Relaxed structures: MnPtNi2N

In MnPtNi2N, one Mn atom in 8 was replaced by V, Cr or Cu. All runs used one cell of 40 atoms, in which the atoms and the lattice relaxed.

MnPtNi2N (P4/mmm), spin-polarized, relaxed in r2SCAN+rVV10:
{"group": "P4/mmm", "cell": {"a": 3.795, "c": 7.724}, "sites": [["Mn", "1c", 0.5, 0.5, 0], ["Mn", "1d", 0.5, 0.5, 0.5], ["N", "2h", 0.5, 0.5, 0.2515], ["Ni", "4i", 0, 0.5, 0.2475], ["Pt", "1a", 0, 0, 0], ["Pt", "1b", 0, 0, 0.5]]}

V substituting for Mn in MnPtNi2N (P4/mmm), 1 in 8, spin-polarized, relaxed in r2SCAN:
{"group": "I4/mmm", "cell": {"a": 7.61, "c": 15.491}, "sites": [["Mn", "2b", 0, 0, 0.5], ["Mn", "4c", 0, 0.5, 0], ["Mn", "4d", 0, 0.5, 0.25], ["Mn", "4e", 0, 0, 0.2504], ["N", "4e", 0, 0, 0.1255], ["N", "4e", 0, 0, 0.3746], ["N", "8g", 0, 0.5, 0.1261], ["Ni", "16n", 0, 0.2497, 0.123], ["Ni", "16n", 0, 0.2504, 0.3769], ["Pt", "8f", 0.25, 0.25, 0.25], ["Pt", "8h", 0.2473, 0.2473, 0], ["V", "2a", 0, 0, 0]]}

V substituting for Mn in MnPtNi2N (P4/mmm), 1 in 8, spin-polarized, relaxed in PBEsol (doubtful: it relaxed to a cell whose proportions differ from the given one's by over 8%):
{"group": "I4/mmm", "cell": {"a": 7.559, "c": 15.206}, "sites": [["Mn", "2b", 0, 0, 0.5], ["Mn", "4c", 0, 0.5, 0], ["Mn", "4d", 0, 0.5, 0.25], ["Mn", "4e", 0, 0, 0.2512], ["N", "4e", 0, 0, 0.1269], ["N", "4e", 0, 0, 0.3755], ["N", "8g", 0, 0.5, 0.1252], ["Ni", "16n", 0, 0.2497, 0.124], ["Ni", "16n", 0, 0.2504, 0.3759], ["Pt", "8f", 0.25, 0.25, 0.25], ["Pt", "8h", 0.248, 0.248, 0], ["V", "2a", 0, 0, 0]]}

V substituting for Mn in MnPtNi2N (P4/mmm), 1 in 8, spin-polarized, relaxed in r2SCAN+rVV10:
{"group": "I4/mmm", "cell": {"a": 7.583, "c": 15.434}, "sites": [["Mn", "2b", 0, 0, 0.5], ["Mn", "4c", 0, 0.5, 0], ["Mn", "4d", 0, 0.5, 0.25], ["Mn", "4e", 0, 0, 0.2505], ["N", "4e", 0, 0, 0.1257], ["N", "4e", 0, 0, 0.3747], ["N", "8g", 0, 0.5, 0.126], ["Ni", "16n", 0, 0.2497, 0.1231], ["Ni", "16n", 0, 0.2503, 0.3768], ["Pt", "8f", 0.25, 0.25, 0.25], ["Pt", "8h", 0.2474, 0.2474, 0], ["V", "2a", 0, 0, 0]]}

Cr substituting for Mn in MnPtNi2N (P4/mmm), 1 in 8, spin-polarized, relaxed in r2SCAN:
{"group": "I4/mmm", "cell": {"a": 7.61, "c": 15.522}, "sites": [["Cr", "2a", 0, 0, 0], ["Mn", "2b", 0, 0, 0.5], ["Mn", "4c", 0, 0.5, 0], ["Mn", "4d", 0, 0.5, 0.25], ["Mn", "4e", 0, 0, 0.2503], ["N", "4e", 0, 0, 0.1268], ["N", "4e", 0, 0, 0.3748], ["N", "8g", 0, 0.5, 0.1261], ["Ni", "16n", 0, 0.2499, 0.1237], ["Ni", "16n", 0, 0.2503, 0.3764], ["Pt", "8f", 0.25, 0.25, 0.25], ["Pt", "8h", 0.2496, 0.2496, 0]]}

Cr substituting for Mn in MnPtNi2N (P4/mmm), 1 in 8, spin-polarized, relaxed in PBEsol (doubtful: it relaxed to a cell whose proportions differ from the given one's by over 8%):
{"group": "I4/mmm", "cell": {"a": 7.562, "c": 15.165}, "sites": [["Cr", "2a", 0, 0, 0], ["Mn", "2b", 0, 0, 0.5], ["Mn", "4c", 0, 0.5, 0], ["Mn", "4d", 0, 0.5, 0.25], ["Mn", "4e", 0, 0, 0.2502], ["N", "4e", 0, 0, 0.125], ["N", "4e", 0, 0, 0.375], ["N", "8g", 0, 0.5, 0.1251], ["Ni", "16n", 0, 0.2499, 0.1233], ["Ni", "16n", 0, 0.2502, 0.375], ["Pt", "8f", 0.25, 0.25, 0.25], ["Pt", "8h", 0.2499, 0.2499, 0]]}

Cr substituting for Mn in MnPtNi2N (P4/mmm), 1 in 8, spin-polarized, relaxed in r2SCAN+rVV10:
{"group": "I4/mmm", "cell": {"a": 7.582, "c": 15.464}, "sites": [["Cr", "2a", 0, 0, 0], ["Mn", "2b", 0, 0, 0.5], ["Mn", "4c", 0, 0.5, 0], ["Mn", "4d", 0, 0.5, 0.25], ["Mn", "4e", 0, 0, 0.2504], ["N", "4e", 0, 0, 0.1267], ["N", "4e", 0, 0, 0.3748], ["N", "8g", 0, 0.5, 0.126], ["Ni", "16n", 0, 0.2499, 0.1238], ["Ni", "16n", 0, 0.2503, 0.3763], ["Pt", "8f", 0.25, 0.25, 0.25], ["Pt", "8h", 0.2495, 0.2495, 0]]}

Cu substituting for Mn in MnPtNi2N (P4/mmm), 1 in 8, spin-polarized, relaxed in r2SCAN:
{"group": "I4/mmm", "cell": {"a": 7.6, "c": 15.517}, "sites": [["Cu", "2a", 0, 0, 0], ["Mn", "2b", 0, 0, 0.5], ["Mn", "4c", 0, 0.5, 0], ["Mn", "4d", 0, 0.5, 0.25], ["Mn", "4e", 0, 0, 0.2494], ["N", "4e", 0, 0, 0.1254], ["N", "4e", 0, 0, 0.3749], ["N", "8g", 0, 0.5, 0.1256], ["Ni", "16n", 0, 0.2486, 0.1228], ["Ni", "16n", 0, 0.25, 0.3758], ["Pt", "8f", 0.25, 0.25, 0.25], ["Pt", "8h", 0.2495, 0.2495, 0.5]]}

Cu substituting for Mn in MnPtNi2N (P4/mmm), 1 in 8, spin-polarized, relaxed in PBEsol (doubtful: it relaxed to a cell whose proportions differ from the given one's by over 8%):
{"group": "I4/mmm", "cell": {"a": 7.542, "c": 15.24}, "sites": [["Cu", "2a", 0, 0, 0], ["Mn", "2b", 0, 0, 0.5], ["Mn", "4c", 0, 0.5, 0], ["Mn", "4d", 0, 0.5, 0.25], ["Mn", "4e", 0, 0, 0.25], ["N", "4e", 0, 0, 0.1266], ["N", "4e", 0, 0, 0.3755], ["N", "8g", 0, 0.5, 0.1248], ["Ni", "16n", 0, 0.2487, 0.1244], ["Ni", "16n", 0, 0.25, 0.3746], ["Pt", "8f", 0.25, 0.25, 0.25], ["Pt", "8h", 0.2486, 0.2486, 0.5]]}

Cu substituting for Mn in MnPtNi2N (P4/mmm), 1 in 8, spin-polarized, relaxed in r2SCAN+rVV10:
{"group": "I4/mmm", "cell": {"a": 7.573, "c": 15.46}, "sites": [["Cu", "2a", 0, 0, 0], ["Mn", "2b", 0, 0, 0.5], ["Mn", "4c", 0, 0.5, 0], ["Mn", "4d", 0, 0.5, 0.25], ["Mn", "4e", 0, 0, 0.2494], ["N", "4e", 0, 0, 0.1254], ["N", "4e", 0, 0, 0.3748], ["N", "8g", 0, 0.5, 0.1255], ["Ni", "16n", 0, 0.2487, 0.1229], ["Ni", "16n", 0, 0.25, 0.3757], ["Pt", "8f", 0.25, 0.25, 0.25], ["Pt", "8h", 0.2496, 0.2496, 0.5]]}
